Computed properties of V2Ru2Ga (Cmcm)

The starting structure is a calculated one from the Alexandria database (agm005966205).

Method
r2SCAN: meta-GGA DFT (our DFT code), gave the structure
HSE06: hybrid DFT (our DFT code), at the r2SCAN geometry
PBEsol: plane-wave DFT (our DFT code), relaxed for itself
PET-MAD-S 1.6: machine-learned potential, relaxed for itself

Computing times, on virtual CPUs of a shared AMD EPYC server
Method | k-points | One run
r2SCAN (our DFT code) | 10×8×10 | 1.8 min on 2 CPUs
r2SCAN (GPAW) | 10×8×10 | not given
PBEsol (our DFT code) | 10×8×10 | 2.2 min on 1 CPU
MS-PBEl (VASP) | 10×8×10 | not given
r2SCAN+SOC (our DFT code) | 10×8×10 | 3.5 min on 4 CPUs
HISS (our DFT code) | 10×8×10 | 2.2 min on 16 CPUs
HSE06 (our DFT code) | 10×8×10 | 2.1 min on 16 CPUs
PET-MAD-S 1.6 | n/a | under 1 s on 1 CPU
One run is the wall time to compute the 10-atom cell from scratch, at fixed geometry with those k-points, plus any analysis of its bands, orbitals and charges, which differs between methods.

HSE06 tends to make a metal's bands too wide and its moments too large, so a GGA is often nearer to measurement. The density of states is a broadened average over interpolated bands, and can be 20% or more from the value at the Fermi level itself.

Structure
Orthorhombic, Cmcm (No. 63), with a = 3.011 Å, b = 21.204 Å, c = 4.183 Å
V 4c (0, 0.0520, 3/4), 4c (0, 0.2461, 3/4)
Ga 4c (0, 0.1514, 1/4)
Ru 4c (0, 0.5465, 1/4), 4c (0, 0.3524, 1/4)

Properties
Property | r2SCAN | HSE06 | PBEsol | PET-MAD-S 1.6
Formation energy (eV/atom) | −0.409 | n/a | −0.353 | −0.401
Volume per atom (Å³) | 13.36 | n/a | 13.16 | 13.44
Bulk modulus (GPa) | n/a | n/a | 245 | 198
Density of states at E_F (states/eV per atom) | 0.44 | 0.30 | 0.51 | n/a
Shear modulus (GPa) | n/a | n/a | 110 | 102
Debye temperature from elasticity (K) | n/a | n/a | 481 | 463
Highest phonon at Γ (cm⁻¹) | n/a | n/a | 318 | 314

It has no band gap in r2SCAN, and the states at the Fermi level are mainly V d and Ru d. It has none in HISS or HSE06 either.

Stability
At 0 K, PBEsol finds no imaginary vibration at the zone centre.